In3GaN2As2 (Fmm2)

This crystal was derived from Ga2NAs (P-4m2; itself made from GaAs by substitution) by replacing 75% of the Ga by In in an ordered pattern.

VASP relaxed the cell in PBEsol, with PBE PAW potentials (N, Ga_d, As, In_d), a 520 eV cutoff, Gaussian smearing of 0.1 eV. A copy was also relaxed with the machine-learned potential PET-OMat-S.

Computing times, on virtual CPUs of a shared server
Method | k-points | One run
PBEsol (VASP) | 7×7×7 | 3.7 min on 1 CPU
PET-OMat-S | n/a | under 1 s on 1 CPU
One run is the wall time to compute the 8-atom cell from scratch, at fixed geometry with those k-points, plus any analysis of its bands, orbitals and charges, which differs between methods.

The density of states is a broadened average over interpolated bands, and can be 20% or more from the value at the Fermi level itself.

data_In3GaN2As2
_symmetry_space_group_name_H-M 'Fmm2'
_symmetry_Int_Tables_number 42
_cell_length_a 7.486
_cell_length_b 7.772
_cell_length_c 10.905
_cell_angle_alpha 90
_cell_angle_beta 90
_cell_angle_gamma 90
loop_
_atom_site_label
_atom_site_fract_x
_atom_site_fract_y
_atom_site_fract_z
N1 0.2329 0 0.4957
In1 0.25 0.25 0.0966
Ga1 0 0 0.4062
In2 0 0 0.8923
As1 0 0.2306 0.2585

Property | PBEsol | PET-OMat-S
Formation energy (eV/atom) | 0.027 | 0.031
Volume per atom (Å³) | 19.83 | 20.76
Bulk modulus (GPa) | n/a | 76
Density of states within 0.4 eV of E_F (states/eV per atom) | 0.16 | n/a

It has no band gap in PBEsol.

At 0 K, PET-OMat-S finds no imaginary vibration in a supercell of 64 atoms. In PBEsol it is unstable against its elements.